Relaxed structures: CoFe

A uniaxial stress strained CoFe along [001]. Positive strain is tensile. The atoms and the rest of the lattice relaxed, so that the only stress is the imposed one.

CoFe (Pm-3m), spin-polarized, relaxed in rVV10 (our DFT code):
{"group": "Pm-3m", "cell": {"a": 2.856}, "sites": [["Co", "1b", 0.5, 0.5, 0.5], ["Fe", "1a", 0, 0, 0]]}

CoFe (Pm-3m), -0.8% uniaxial strain along [001], spin-polarized, relaxed in PBEsol (VASP):
{"group": "P4/mmm", "cell": {"a": 2.807, "c": 2.777}, "sites": [["Co", "1d", 0.5, 0.5, 0.5], ["Fe", "1a", 0, 0, 0]]}

CoFe (Pm-3m), -0.8% uniaxial strain along [001], spin-polarized, relaxed in rVV10 (our DFT code):
{"group": "P4/mmm", "cell": {"a": 2.864, "c": 2.833}, "sites": [["Co", "1d", 0.5, 0.5, 0.5], ["Fe", "1a", 0, 0, 0]]}

CoFe (Pm-3m), -0.8% uniaxial strain along [001], spin-polarized, relaxed in r2SCAN (our DFT code):
{"group": "P4/mmm", "cell": {"a": 2.846, "c": 2.816}, "sites": [["Co", "1d", 0.5, 0.5, 0.5], ["Fe", "1a", 0, 0, 0]]}

CoFe (Pm-3m), +0.8% uniaxial strain along [001], spin-polarized, relaxed in PBEsol (VASP):
{"group": "P4/mmm", "cell": {"a": 2.791, "c": 2.821}, "sites": [["Co", "1d", 0.5, 0.5, 0.5], ["Fe", "1a", 0, 0, 0]]}

CoFe (Pm-3m), +0.8% uniaxial strain along [001], spin-polarized, relaxed in rVV10 (our DFT code):
{"group": "P4/mmm", "cell": {"a": 2.847, "c": 2.878}, "sites": [["Co", "1d", 0.5, 0.5, 0.5], ["Fe", "1a", 0, 0, 0]]}

CoFe (Pm-3m), +0.8% uniaxial strain along [001], spin-polarized, relaxed in r2SCAN (our DFT code):
{"group": "P4/mmm", "cell": {"a": 2.831, "c": 2.861}, "sites": [["Co", "1d", 0.5, 0.5, 0.5], ["Fe", "1a", 0, 0, 0]]}

CoFe (Pm-3m), +1.6% uniaxial strain along [001], spin-polarized, relaxed in PBEsol (VASP):
{"group": "P4/mmm", "cell": {"a": 2.782, "c": 2.844}, "sites": [["Co", "1d", 0.5, 0.5, 0.5], ["Fe", "1a", 0, 0, 0]]}

CoFe (Pm-3m), +1.6% uniaxial strain along [001], spin-polarized, relaxed in rVV10 (our DFT code):
{"group": "P4/mmm", "cell": {"a": 2.839, "c": 2.901}, "sites": [["Co", "1d", 0.5, 0.5, 0.5], ["Fe", "1a", 0, 0, 0]]}

CoFe (Pm-3m), +1.6% uniaxial strain along [001], spin-polarized, relaxed in r2SCAN (our DFT code):
{"group": "P4/mmm", "cell": {"a": 2.824, "c": 2.884}, "sites": [["Co", "1d", 0.5, 0.5, 0.5], ["Fe", "1a", 0, 0, 0]]}

CoFe (Pm-3m), +1.6% uniaxial strain along [001], other dimensions held, spin-polarized, relaxed in PBEsol (VASP):
{"group": "P4/mmm", "cell": {"a": 2.799, "c": 2.844}, "sites": [["Co", "1d", 0.5, 0.5, 0.5], ["Fe", "1a", 0, 0, 0]]}

CoFe (Pm-3m), +1.6% uniaxial strain along [001], other dimensions held, spin-polarized, relaxed in rVV10 (our DFT code):
{"group": "P4/mmm", "cell": {"a": 2.856, "c": 2.901}, "sites": [["Co", "1d", 0.5, 0.5, 0.5], ["Fe", "1a", 0, 0, 0]]}

CoFe (Pm-3m), +1.6% uniaxial strain along [001], other dimensions held, spin-polarized, relaxed in r2SCAN (our DFT code):
{"group": "P4/mmm", "cell": {"a": 2.838, "c": 2.884}, "sites": [["Co", "1d", 0.5, 0.5, 0.5], ["Fe", "1a", 0, 0, 0]]}
